Relaxed structures: PdCu3

The crystal structure of PdCu3 was changed from P4/mmm (form 1) to P4/mmm (form 2) or Pm-3m. The composition was held, and the atoms and the lattice relaxed within each structure's symmetry.

PdCu3 (P4/mmm), relaxed in PBE (VASP):
{"group": "P4/mmm", "cell": {"a": 3.734, "c": 25.885}, "sites": [["Cu", "1b", 0, 0, 0.5], ["Cu", "2f", 0, 0.5, 0], ["Cu", "2g", 0, 0, 0.357], ["Cu", "2h", 0.5, 0.5, 0.0715], ["Cu", "2h", 0.5, 0.5, 0.2146], ["Cu", "4i", 0, 0.5, 0.1432], ["Cu", "4i", 0, 0.5, 0.2859], ["Cu", "4i", 0, 0.5, 0.4285], ["Pd", "1d", 0.5, 0.5, 0.5], ["Pd", "2g", 0, 0, 0.0718], ["Pd", "2g", 0, 0, 0.2147], ["Pd", "2h", 0.5, 0.5, 0.357]]}
